Crystal record: Ru4Al3Si (Pmmm)

This crystal was derived from Ru4Al3Ge (Pmmm) by replacing Ge by Si.

The geometry is from r2SCAN (our DFT code, 500 eV cutoff) under symmetry constraints. Values from the hybrid HSE06 (our DFT code) and PBEsol (our DFT code) follow a separate relaxation.

Computing times, on virtual CPUs of a shared AMD EPYC server
Method | k-points | One run
r2SCAN (our DFT code) | 11×8×4 | 53 s on 1 CPU
PBEsol (our DFT code) | 11×8×4 | 41 s on 1 CPU
SCAN+rVV10 (VASP) | 11×8×4 | not given
LAK (VASP) | 11×8×4 | not given
HSE06 (our DFT code) | 9×7×3 | 46 s on 2 CPUs
HISS+SOC (our DFT code) | 9×7×3 | 1.7 min on 8 CPUs
One run is the wall time to compute the 8-atom cell from scratch, at fixed geometry with those k-points, plus any analysis of its bands, orbitals and charges, which differs between methods.

The resistivity is only the part that phonons cause in a perfect, ordered crystal, by the Boltzmann equation with harmonic phonons and no thermal expansion. In tests, half of 74 compounds measured 1.1 to 2 times r2SCAN's value, or 1.2 to 2.1 times PBEsol's, in part from their defects. A quarter measured more, carbides often several times as much, and a few about a third less than was computed. The mean over directions is the inverse of the mean conductivity, and is near a polycrystal's value. HSE06 tends to make a metal's bands too wide and its moments too large, so a GGA is often nearer to measurement.

The crystal is orthorhombic (Pmmm). Its primitive cell in extended XYZ format, in Å:
8
Lattice="2.9655 0 0 0 4.1899 0 0 0 8.3574" pbc="T T T"
Al 1.483 2.095 0
Al 1.483 0 2.064
Al 1.483 0 6.294
Si 1.483 2.095 4.179
Ru 0 0 0
Ru 0 0 4.179
Ru 0 2.095 2.189
Ru 0 2.095 6.169

Property | r2SCAN | HSE06 | PBEsol
Formation energy (eV/atom) | −0.750 | −0.887 | −0.695
Volume per atom (Å³) | 12.98 | 12.83 | 12.91
Resistivity from phonons at 300 K (mean over directions), in μΩ cm | 8.03 | n/a | 7.98
Bulk modulus (GPa) | n/a | 242 | 233

It has no band gap in r2SCAN, and the states at the Fermi level are mainly Ru d. It has none in HSE06 or HISS+SOC either.

At 0 K, r2SCAN finds no imaginary vibration in a supercell of 192 atoms.